Relaxed structures: Cd6Se5Te

In Cd6Se5Te, every Cd atom was replaced by Zn or Hg. Each began in the structure of Cd6Se5Te, and the atoms and the lattice relaxed within its symmetry.

Cd6Se5Te (P3m1), relaxed in r2SCAN:
{"group": "P3m1", "cell": {"a": 4.389, "c": 21.489}, "sites": [["Cd", "1a", 0, 0, 0.172], ["Cd", "1a", 0, 0, 0.4981], ["Cd", "1a", 0, 0, 0.8246], ["Cd", "1c", "2/3", "1/3", 0.0094], ["Cd", "1c", "2/3", "1/3", 0.335], ["Cd", "1c", "2/3", "1/3", 0.6612], ["Se", "1a", 0, 0, 0.2959], ["Se", "1a", 0, 0, 0.622], ["Se", "1c", "2/3", "1/3", 0.1328], ["Se", "1c", "2/3", "1/3", 0.459], ["Se", "1c", "2/3", "1/3", 0.7851], ["Te", "1a", 0, 0, 0.9566]]}

Cd6Se5Te (P3m1), relaxed in r2SCAN+rVV10:
{"group": "P3m1", "cell": {"a": 4.364, "c": 21.38}, "sites": [["Cd", "1a", 0, 0, 0.172], ["Cd", "1a", 0, 0, 0.4981], ["Cd", "1a", 0, 0, 0.8245], ["Cd", "1c", "2/3", "1/3", 0.0096], ["Cd", "1c", "2/3", "1/3", 0.3351], ["Cd", "1c", "2/3", "1/3", 0.6611], ["Se", "1a", 0, 0, 0.2959], ["Se", "1a", 0, 0, 0.622], ["Se", "1c", "2/3", "1/3", 0.1329], ["Se", "1c", "2/3", "1/3", 0.459], ["Se", "1c", "2/3", "1/3", 0.785], ["Te", "1a", 0, 0, 0.9564]]}

Zn6Se5Te (P3m1), relaxed in r2SCAN:
{"group": "P3m1", "cell": {"a": 4.054, "c": 19.98}, "sites": [["Se", "1a", 0, 0, 0.2953], ["Se", "1a", 0, 0, 0.6216], ["Se", "1c", "2/3", "1/3", 0.1321], ["Se", "1c", "2/3", "1/3", 0.4585], ["Se", "1c", "2/3", "1/3", 0.7849], ["Te", "1a", 0, 0, 0.9571], ["Zn", "1a", 0, 0, 0.1721], ["Zn", "1a", 0, 0, 0.4985], ["Zn", "1a", 0, 0, 0.8249], ["Zn", "1c", "2/3", "1/3", 0.0098], ["Zn", "1c", "2/3", "1/3", 0.3353], ["Zn", "1c", "2/3", "1/3", 0.6617]]}

Zn6Se5Te (P3m1), relaxed in r2SCAN+rVV10:
{"group": "P3m1", "cell": {"a": 4.034, "c": 19.898}, "sites": [["Se", "1a", 0, 0, 0.2953], ["Se", "1a", 0, 0, 0.6216], ["Se", "1c", "2/3", "1/3", 0.1322], ["Se", "1c", "2/3", "1/3", 0.4584], ["Se", "1c", "2/3", "1/3", 0.7848], ["Te", "1a", 0, 0, 0.9569], ["Zn", "1a", 0, 0, 0.1721], ["Zn", "1a", 0, 0, 0.4985], ["Zn", "1a", 0, 0, 0.8249], ["Zn", "1c", "2/3", "1/3", 0.0099], ["Zn", "1c", "2/3", "1/3", 0.3353], ["Zn", "1c", "2/3", "1/3", 0.6617]]}

Hg6Se5Te (P3m1), relaxed in r2SCAN:
{"group": "P3m1", "cell": {"a": 4.416, "c": 21.705}, "sites": [["Hg", "1a", 0, 0, 0.1718], ["Hg", "1a", 0, 0, 0.4982], ["Hg", "1a", 0, 0, 0.8255], ["Hg", "1c", "2/3", "1/3", 0.0093], ["Hg", "1c", "2/3", "1/3", 0.335], ["Hg", "1c", "2/3", "1/3", 0.6613], ["Se", "1a", 0, 0, 0.2954], ["Se", "1a", 0, 0, 0.6222], ["Se", "1c", "2/3", "1/3", 0.1319], ["Se", "1c", "2/3", "1/3", 0.4588], ["Se", "1c", "2/3", "1/3", 0.7855], ["Te", "1a", 0, 0, 0.9568]]}

Hg6Se5Te (P3m1), relaxed in PBEsol:
{"group": "P3m1", "cell": {"a": 4.379, "c": 21.515}, "sites": [["Hg", "1a", 0, 0, 0.1716], ["Hg", "1a", 0, 0, 0.4982], ["Hg", "1a", 0, 0, 0.8256], ["Hg", "1c", "2/3", "1/3", 0.0092], ["Hg", "1c", "2/3", "1/3", 0.3349], ["Hg", "1c", "2/3", "1/3", 0.6614], ["Se", "1a", 0, 0, 0.2953], ["Se", "1a", 0, 0, 0.6222], ["Se", "1c", "2/3", "1/3", 0.1319], ["Se", "1c", "2/3", "1/3", 0.4588], ["Se", "1c", "2/3", "1/3", 0.7857], ["Te", "1a", 0, 0, 0.9568]]}

Hg6Se5Te (P3m1), relaxed in r2SCAN+rVV10:
{"group": "P3m1", "cell": {"a": 4.386, "c": 21.577}, "sites": [["Hg", "1a", 0, 0, 0.1718], ["Hg", "1a", 0, 0, 0.4982], ["Hg", "1a", 0, 0, 0.8255], ["Hg", "1c", "2/3", "1/3", 0.0095], ["Hg", "1c", "2/3", "1/3", 0.3351], ["Hg", "1c", "2/3", "1/3", 0.6613], ["Se", "1a", 0, 0, 0.2954], ["Se", "1a", 0, 0, 0.6221], ["Se", "1c", "2/3", "1/3", 0.132], ["Se", "1c", "2/3", "1/3", 0.4588], ["Se", "1c", "2/3", "1/3", 0.7854], ["Te", "1a", 0, 0, 0.9566]]}

Hg6Se5Te (P3m1), held on the lattice of Cd6Se5Te, relaxed in r2SCAN:
{"group": "P3m1", "cell": {"a": 4.389, "c": 21.49}, "sites": [["Hg", "1a", 0, 0, 0.1717], ["Hg", "1a", 0, 0, 0.498], ["Hg", "1a", 0, 0, 0.8253], ["Hg", "1c", "2/3", "1/3", 0.0093], ["Hg", "1c", "2/3", "1/3", 0.3349], ["Hg", "1c", "2/3", "1/3", 0.6611], ["Se", "1a", 0, 0, 0.2956], ["Se", "1a", 0, 0, 0.6223], ["Se", "1c", "2/3", "1/3", 0.1322], ["Se", "1c", "2/3", "1/3", 0.459], ["Se", "1c", "2/3", "1/3", 0.7856], ["Te", "1a", 0, 0, 0.9567]]}

Hg6Se5Te (P3m1), held on the lattice of Cd6Se5Te, relaxed in PBEsol:
{"group": "P3m1", "cell": {"a": 4.348, "c": 21.326}, "sites": [["Hg", "1a", 0, 0, 0.1716], ["Hg", "1a", 0, 0, 0.4981], ["Hg", "1a", 0, 0, 0.8254], ["Hg", "1c", "2/3", "1/3", 0.0094], ["Hg", "1c", "2/3", "1/3", 0.3349], ["Hg", "1c", "2/3", "1/3", 0.6612], ["Se", "1a", 0, 0, 0.2955], ["Se", "1a", 0, 0, 0.6223], ["Se", "1c", "2/3", "1/3", 0.1321], ["Se", "1c", "2/3", "1/3", 0.4589], ["Se", "1c", "2/3", "1/3", 0.7856], ["Te", "1a", 0, 0, 0.9566]]}

Hg6Se5Te (P3m1), held on the lattice of Cd6Se5Te, relaxed in r2SCAN+rVV10:
{"group": "P3m1", "cell": {"a": 4.364, "c": 21.38}, "sites": [["Hg", "1a", 0, 0, 0.1717], ["Hg", "1a", 0, 0, 0.498], ["Hg", "1a", 0, 0, 0.8252], ["Hg", "1c", "2/3", "1/3", 0.0095], ["Hg", "1c", "2/3", "1/3", 0.3349], ["Hg", "1c", "2/3", "1/3", 0.661], ["Se", "1a", 0, 0, 0.2957], ["Se", "1a", 0, 0, 0.6223], ["Se", "1c", "2/3", "1/3", 0.1324], ["Se", "1c", "2/3", "1/3", 0.459], ["Se", "1c", "2/3", "1/3", 0.7855], ["Te", "1a", 0, 0, 0.9566]]}
